Relaxed structures: VCl3

In VCl3, a fraction x of the V atoms was replaced by Al. Every composition used one cell of 8 atoms with 2 of these sites, and the atoms and the lattice relaxed.

VCl3 (R-3c), spin-polarized, relaxed in r2SCAN (our DFT code):
{"group": "R-3c", "cell": {"a": 6.032, "c": 16.21}, "sites": [["Cl", "18e", 0, 0.3472, 0.75], ["V", "6b", 0, 0, 0]]}

VCl3 (R-3c), spin-polarized, relaxed in PBEsol (our DFT code):
{"group": "R-3c", "cell": {"a": 5.91, "c": 15.962}, "sites": [["Cl", "18e", 0, 0.345, 0.75], ["V", "6b", 0, 0, 0]]}

VCl3 (R-3c), spin-polarized, relaxed in HSE06 (our DFT code):
{"group": "R-3c", "cell": {"a": 6.085, "c": 16.238}, "sites": [["Cl", "18e", 0, 0.353, 0.75], ["V", "6b", 0, 0, 0]]}

VCl3 (R-3c), spin-polarized, relaxed in LDA (CP2K):
{"group": "R-3c", "cell": {"a": 5.782, "c": 15.735}, "sites": [["Cl", "18e", 0, 0.3358, 0.75], ["V", "6b", 0, 0, 0]]}

AlVCl6 (R-3), spin-polarized, relaxed in PBEsol (our DFT code):
{"group": "R-3", "cell": {"a": 5.925, "c": 15.945}, "sites": [["Al", "3b", 0, 0, 0.5], ["Cl", "18f", 0.0021, 0.3491, 0.2493], ["V", "3a", 0, 0, 0]]}

AlVCl6 (R-3), spin-polarized, relaxed in HSE06 (our DFT code):
{"group": "R-3", "cell": {"a": 6.034, "c": 16.104}, "sites": [["Al", "3b", 0, 0, 0.5], ["Cl", "18f", 0.005, 0.358, 0.2488], ["V", "3a", 0, 0, 0]]}

AlCl3 (R-3c), relaxed in r2SCAN (our DFT code):
{"group": "R-3c", "cell": {"a": 5.94, "c": 15.994}, "sites": [["Al", "6b", 0, 0, 0], ["Cl", "18e", 0, 0.3526, 0.75]]}

AlCl3 (R-3c), relaxed in HSE06 (our DFT code):
{"group": "R-3c", "cell": {"a": 5.975, "c": 15.961}, "sites": [["Al", "6b", 0, 0, 0], ["Cl", "18e", 0, 0.3571, 0.75]]}

AlCl3 (R-3c), relaxed in LDA (CP2K):
{"group": "R-3c", "cell": {"a": 5.79, "c": 15.743}, "sites": [["Al", "6b", 0, 0, 0], ["Cl", "18e", 0, 0.3401, 0.25]]}
